Relaxed structures: SnPtS4

In SnPtS4, every Sn atom was replaced by Ti or Hf. Each began in the structure of SnPtS4, and the atoms and the lattice relaxed within its symmetry.

SnPtS4 (P-3m1), relaxed in HSE06+D3 (VASP):
{"group": "P-3m1", "cell": {"a": 3.584, "c": 22.496}, "sites": [["Pt", "2c", 0, 0, 0.1114], ["S", "2d", "1/3", "2/3", 0.1641], ["S", "2d", "1/3", "2/3", 0.4287], ["S", "2d", "1/3", "2/3", 0.7023], ["S", "2d", "1/3", "2/3", 0.9409], ["Sn", "2c", 0, 0, 0.3632]]}

SnPtS4 (P-3m1), relaxed in rev-vdW-DF2 (VASP):
{"group": "P-3m1", "cell": {"a": 3.631, "c": 21.582}, "sites": [["Pt", "2c", 0, 0, 0.1102], ["S", "2d", "1/3", "2/3", 0.1659], ["S", "2d", "1/3", "2/3", 0.4319], ["S", "2d", "1/3", "2/3", 0.7074], ["S", "2d", "1/3", "2/3", 0.945], ["Sn", "2c", 0, 0, 0.3622]]}

TiPtS4 (P-3m1), relaxed in HSE06+D3 (VASP):
{"group": "P-3m1", "cell": {"a": 3.466, "c": 22.354}, "sites": [["Pt", "2c", 0, 0, 0.1196], ["S", "2d", "1/3", "2/3", 0.1755], ["S", "2d", "1/3", "2/3", 0.4311], ["S", "2d", "1/3", "2/3", 0.6915], ["S", "2d", "1/3", "2/3", 0.9361], ["Ti", "2c", 0, 0, 0.3698]]}

TiPtS4 (P-3m1), relaxed in rev-vdW-DF2 (VASP):
{"group": "P-3m1", "cell": {"a": 3.494, "c": 21.435}, "sites": [["Pt", "2c", 0, 0, 0.1196], ["S", "2d", "1/3", "2/3", 0.1792], ["S", "2d", "1/3", "2/3", 0.4347], ["S", "2d", "1/3", "2/3", 0.6944], ["S", "2d", "1/3", "2/3", 0.9396], ["Ti", "2c", 0, 0, 0.3703]]}

HfPtS4 (P-3m1), relaxed in HSE06+D3 (VASP) (doubtful: two programs disagree under rev-vdW-DF2):
{"group": "P-3m1", "cell": {"a": 3.568, "c": 22.373}, "sites": [["Hf", "2c", 0, 0, 0.3648], ["Pt", "2c", 0, 0, 0.113], ["S", "2d", "1/3", "2/3", 0.1663], ["S", "2d", "1/3", "2/3", 0.4298], ["S", "2d", "1/3", "2/3", 0.7002], ["S", "2d", "1/3", "2/3", 0.94]]}

HfPtS4 (P-3m1), relaxed in rev-vdW-DF2 (VASP) (doubtful: two programs disagree under rev-vdW-DF2):
{"group": "P-3m1", "cell": {"a": 3.592, "c": 21.662}, "sites": [["Hf", "2c", 0, 0, 0.3653], ["Pt", "2c", 0, 0, 0.1119], ["S", "2d", "1/3", "2/3", 0.1684], ["S", "2d", "1/3", "2/3", 0.4328], ["S", "2d", "1/3", "2/3", 0.7024], ["S", "2d", "1/3", "2/3", 0.944]]}

HfPtS4 (P-3m1), relaxed in r2SCAN+D3(BJ) (VASP) (doubtful: two programs disagree under rev-vdW-DF2):
{"group": "P-3m1", "cell": {"a": 3.58, "c": 21.971}, "sites": [["Hf", "2c", 0, 0, 0.366], ["Pt", "2c", 0, 0, 0.1134], ["S", "2d", "1/3", "2/3", 0.1686], ["S", "2d", "1/3", "2/3", 0.432], ["S", "2d", "1/3", "2/3", 0.7001], ["S", "2d", "1/3", "2/3", 0.9412]]}

TiPtS4 (P-3m1), held on the lattice of SnPtS4, relaxed in HSE06+D3 (VASP):
{"group": "P-3m1", "cell": {"a": 3.584, "c": 22.525}, "sites": [["Pt", "2c", 0, 0, 0.1164], ["S", "2d", "1/3", "2/3", 0.1691], ["S", "2d", "1/3", "2/3", 0.4257], ["S", "2d", "1/3", "2/3", 0.6919], ["S", "2d", "1/3", "2/3", 0.9361], ["Ti", "2c", 0, 0, 0.367]]}

TiPtS4 (P-3m1), held on the lattice of SnPtS4, relaxed in rev-vdW-DF2 (VASP):
{"group": "P-3m1", "cell": {"a": 3.631, "c": 21.586}, "sites": [["Pt", "2c", 0, 0, 0.1156], ["S", "2d", "1/3", "2/3", 0.1717], ["S", "2d", "1/3", "2/3", 0.4291], ["S", "2d", "1/3", "2/3", 0.6941], ["S", "2d", "1/3", "2/3", 0.9399], ["Ti", "2c", 0, 0, 0.3677]]}

TiPtS4 (P-3m1), held on the lattice of SnPtS4, relaxed in r2SCAN+D3(BJ) (VASP):
{"group": "P-3m1", "cell": {"a": 3.6, "c": 22.082}, "sites": [["Pt", "2c", 0, 0, 0.1183], ["S", "2d", "1/3", "2/3", 0.1729], ["S", "2d", "1/3", "2/3", 0.4294], ["S", "2d", "1/3", "2/3", 0.6911], ["S", "2d", "1/3", "2/3", 0.9361], ["Ti", "2c", 0, 0, 0.3692]]}
